Relaxed structures: Fe3Ir5

In Fe3Ir5, every Ir atom was replaced by Cu, Ru or Au. Each began in the structure of Fe3Ir5, and the atoms and the lattice relaxed within its symmetry.

Fe3Cu5 (P2/m), spin-polarized, relaxed in r2SCAN:
{"group": "P2/m", "cell": {"a": 5.09, "b": 3.554, "c": 5.285, "beta": 91.34}, "sites": [["Cu", "1c", 0, 0, 0.5], ["Cu", "1d", 0.5, 0, 0], ["Cu", "1g", 0.5, 0, 0.5], ["Cu", "2n", 0.2509, 0.5, 0.2506], ["Fe", "1a", 0, 0, 0], ["Fe", "2n", 0.2497, 0.5, 0.7478]]}

Fe3Au5 (P2/m), spin-polarized, not the ground state, relaxed in PBEsol:
{"group": "P2/m", "cell": {"a": 5.4, "b": 4.307, "c": 10.891, "beta": 104.14}, "sites": [["Au", "1d", 0.5, 0, 0], ["Au", "1g", 0.5, 0, 0.5], ["Au", "2m", 0, 0, 0.75], ["Au", "2m", 0.4998, 0, 0.2501], ["Au", "2n", 0.2231, 0.5, 0.1119], ["Au", "2n", 0.2231, 0.5, 0.612], ["Fe", "1a", 0, 0, 0], ["Fe", "1c", 0, 0, 0.5], ["Fe", "2n", 0.2629, 0.5, 0.3689], ["Fe", "2n", 0.2632, 0.5, 0.8688]]}

Fe3Au5 (P2/m), spin-polarized, not the ground state, relaxed in r2SCAN:
{"group": "P2/m", "cell": {"a": 5.498, "b": 4.313, "c": 11.118, "beta": 103.09}, "sites": [["Au", "1d", 0.5, 0, 0], ["Au", "1g", 0.5, 0, 0.5], ["Au", "2m", 0, 0, 0.25], ["Au", "2m", 0.4999, 0, 0.75], ["Au", "2n", 0.2082, 0.5, 0.6152], ["Au", "2n", 0.2083, 0.5, 0.1152], ["Fe", "1a", 0, 0, 0], ["Fe", "1c", 0, 0, 0.5], ["Fe", "2n", 0.2823, 0.5, 0.8711], ["Fe", "2n", 0.2824, 0.5, 0.371]]}

Fe3Au5 (P2/m), held on the lattice of Fe3Ir5, spin-polarized, relaxed in PBEsol (doubtful):
{"group": "P2/m", "cell": {"a": 5.258, "b": 3.748, "c": 5.259, "beta": 91.83}, "sites": [["Au", "1c", 0, 0, 0.5], ["Au", "1d", 0.5, 0, 0], ["Au", "1g", 0.5, 0, 0.5], ["Au", "2n", 0.2351, 0.5, 0.2395], ["Fe", "1a", 0, 0, 0], ["Fe", "2n", 0.2445, 0.5, 0.7584]]}
